Relaxed structures: YZrPSe

One point defect at a time was put into YZrPSe: P vacancy; Y vacancy; Se interstitial. The perfect cell has 28 atoms. Its lattice was held, and the atoms relaxed.

YZrPSe (R3m), relaxed in PBEsol (VASP):
{"group": "R3m", "cell": {"a": 3.772, "c": 20.167}, "sites": [["P", "3a", 0, 0, 0.5884], ["Se", "3a", 0, 0, 0.766], ["Y", "3a", 0, 0, 0.0005], ["Zr", "3a", 0, 0, 0.1873]]}

A neutral P vacancy in YZrPSe (R3m), 28-atom cell, relaxed in r2SCAN (VASP):
{"group": "R3", "cell": {"a": 10.136, "c": 20.292}, "sites": [["P", "9b", 0.0476, 0.8096, 0.2226], ["P", "9b", 0.1414, 0.427, 0.5551], ["Se", "3a", 0, 0, 0.3797], ["Se", "9b", 0.0458, 0.8071, 0.0422], ["Se", "9b", 0.1438, 0.4314, 0.3769], ["Y", "3a", 0, 0, 0.1429], ["Y", "9b", 0.0457, 0.808, 0.8098], ["Y", "9b", 0.1454, 0.4302, 0.1423], ["Zr", "3a", 0, 0, 0.9546], ["Zr", "9b", 0.0459, 0.8145, 0.6207], ["Zr", "9b", 0.1387, 0.4265, 0.9547]]}

A neutral P vacancy in YZrPSe (R3m), 28-atom cell, relaxed in PBEsol (VASP):
{"group": "R3", "cell": {"a": 9.98, "c": 20.167}, "sites": [["P", "9b", 0.049, 0.2408, 0.9693], ["P", "9b", 0.1428, 0.715, 0.3022], ["Se", "3a", 0, 0, 0.4782], ["Se", "9b", 0.046, 0.2358, 0.1466], ["Se", "9b", 0.1404, 0.7125, 0.4815], ["Y", "3a", 0, 0, 0.7149], ["Y", "9b", 0.0484, 0.2361, 0.3823], ["Y", "9b", 0.1428, 0.714, 0.7145], ["Zr", "3a", 0, 0, 0.9019], ["Zr", "9b", 0.0467, 0.2396, 0.5682], ["Zr", "9b", 0.1451, 0.7125, 0.9012]]}

A neutral Y vacancy in YZrPSe (R3m), 28-atom cell, relaxed in r2SCAN (VASP):
{"group": "R3", "cell": {"a": 10.136, "c": 20.292}, "sites": [["P", "3a", 0, 0, 0.4106], ["P", "9b", 0.0481, 0.8124, 0.0787], ["P", "9b", 0.1411, 0.4294, 0.412], ["Se", "3a", 0, 0, 0.2341], ["Se", "9b", 0.0467, 0.8059, 0.8987], ["Se", "9b", 0.143, 0.4287, 0.2343], ["Y", "9b", 0.0469, 0.8059, 0.6668], ["Y", "9b", 0.1433, 0.4255, 0.9997], ["Zr", "3a", 0, 0, 0.8148], ["Zr", "9b", 0.05, 0.8137, 0.4791], ["Zr", "9b", 0.1473, 0.4305, 0.8126]]}

A neutral Y vacancy in YZrPSe (R3m), 28-atom cell, relaxed in PBEsol (VASP):
{"group": "R3", "cell": {"a": 9.98, "c": 20.167}, "sites": [["P", "3a", 0, 0, 0.5895], ["P", "9b", 0.0461, 0.2376, 0.2551], ["P", "9b", 0.148, 0.7142, 0.5892], ["Se", "3a", 0, 0, 0.7657], ["Se", "9b", 0.0477, 0.2378, 0.4323], ["Se", "9b", 0.1404, 0.7133, 0.7672], ["Y", "9b", 0.0505, 0.2406, 0.6674], ["Y", "9b", 0.1399, 0.714, 0.0004], ["Zr", "3a", 0, 0, 0.1849], ["Zr", "9b", 0.0501, 0.2371, 0.8533], ["Zr", "9b", 0.1446, 0.7147, 0.1867]]}

A neutral Se interstitial in YZrPSe (R3m), 28-atom cell, relaxed in r2SCAN (VASP):
{"group": "R3", "cell": {"a": 10.136, "c": 20.292}, "sites": [["P", "3a", 0, 0, 0.6993], ["P", "9b", 0.0542, 0.8081, 0.3652], ["P", "9b", 0.1446, 0.4279, 0.6998], ["Se", "3a", 0, 0, 0.5187], ["Se", "3a", 0, 0, 0.8588], ["Se", "9b", 0.0396, 0.8047, 0.1879], ["Se", "9b", 0.0968, 0.373, 0.5205], ["Y", "3a", 0, 0, 0.2858], ["Y", "9b", 0.0514, 0.8117, 0.9509], ["Y", "9b", 0.1501, 0.4323, 0.2892], ["Zr", "3a", 0, 0, 0.1], ["Zr", "9b", 0.0477, 0.8181, 0.7723], ["Zr", "9b", 0.1582, 0.4334, 0.0957]]}

A neutral Se interstitial in YZrPSe (R3m), 28-atom cell, relaxed in PBEsol (VASP):
{"group": "R3", "cell": {"a": 9.98, "c": 20.167}, "sites": [["P", "3a", 0, 0, 0.0142], ["P", "9b", 0.05, 0.2392, 0.6823], ["P", "9b", 0.1411, 0.7193, 0.016], ["Se", "3a", 0, 0, 0.1951], ["Se", "3a", 0, 0, 0.8592], ["Se", "9b", 0.041, 0.4327, 0.5253], ["Se", "9b", 0.1408, 0.7088, 0.1928], ["Y", "3a", 0, 0, 0.4283], ["Y", "9b", 0.0526, 0.2336, 0.0918], ["Y", "9b", 0.1454, 0.7175, 0.431], ["Zr", "3a", 0, 0, 0.614], ["Zr", "9b", 0.0574, 0.2352, 0.2842], ["Zr", "9b", 0.1481, 0.7154, 0.6087]]}
